Relaxed structures: SnGeSiN4

One point defect at a time was put into SnGeSiN4: Sn-on-Ge antisite (site 1 of 2); Sn vacancy (site 1 of 2); Sn vacancy (site 2 of 2). The perfect cell has 28 atoms. Its lattice was held, and the atoms relaxed.

A neutral Sn-on-Ge antisite (site 1 of 2) in SnGeSiN4 (Pm), 28-atom cell, relaxed in PBE (GPAW):
28
Lattice="0 -6.3052 0 8.3455 0 -0.0286 4.1479 3.1526 7.0976" pbc="T T T"
N 5.925 -3.134 0.261
N 5.925 -0.018 0.261
Ge 5.775 -4.729 1.211
Ge 5.768 -1.576 1.279
Sn 2.297 -4.729 1.689
Sn 2.342 -1.576 1.708
N 9.494 -3.144 2.116
N 9.494 -0.009 2.116
N 4.252 -4.729 2.228
N 4.287 -1.576 2.405
N 7.138 -4.729 2.526
N 7.175 -1.576 2.508
Si 7.954 -3.146 2.931
Si 7.954 -0.007 2.931
Sn 4.618 1.576 4.195
Ge 4.54 -1.576 4.261
N 10.953 1.576 4.504
N 2.708 -1.576 4.629
N 8.14 -3.145 4.666
N 8.14 -0.008 4.666
N 5.345 -3.054 5.006
N 5.345 -0.099 5.006
Sn 10.056 -3.156 5.326
Sn 10.056 0.003 5.326
Si 6.864 -3.124 5.852
Si 6.864 -0.028 5.852
N 6.892 1.576 6.727
N 6.953 -1.576 6.753

A neutral Sn vacancy (site 1 of 2) in SnGeSiN4 (Pm), 28-atom cell, spin-polarized, relaxed in PBE (GPAW):
27
Lattice="0 -6.3052 0 8.3455 0 -0.0286 4.1479 3.1526 7.0976" pbc="T T T"
N 5.786 -3.17 0.334
N 5.786 0.017 0.334
Ge 5.766 -1.576 1.282
Ge 5.71 -4.729 1.351
Sn 2.381 -1.576 1.641
N 9.425 -3.08 1.985
N 9.425 -0.073 1.985
N 4.173 -4.729 2.409
N 4.292 -1.576 2.412
N 7.197 -4.729 2.514
N 7.207 -1.576 2.507
Si 7.998 -3.179 2.923
Si 7.998 0.026 2.923
Ge 4.51 1.576 4.247
Ge 4.54 -1.576 4.262
N 8.19 -3.192 4.658
N 11.078 -1.576 4.662
N 8.19 0.039 4.658
N 5.35 -3.155 4.839
N 5.35 0.002 4.839
N 11.18 1.576 4.972
Sn 10.084 -3.144 5.396
Sn 10.084 -0.009 5.396
Si 6.834 -3.174 5.773
Si 6.834 0.021 5.773
N 7.009 -1.576 6.503
N 6.875 1.576 6.674
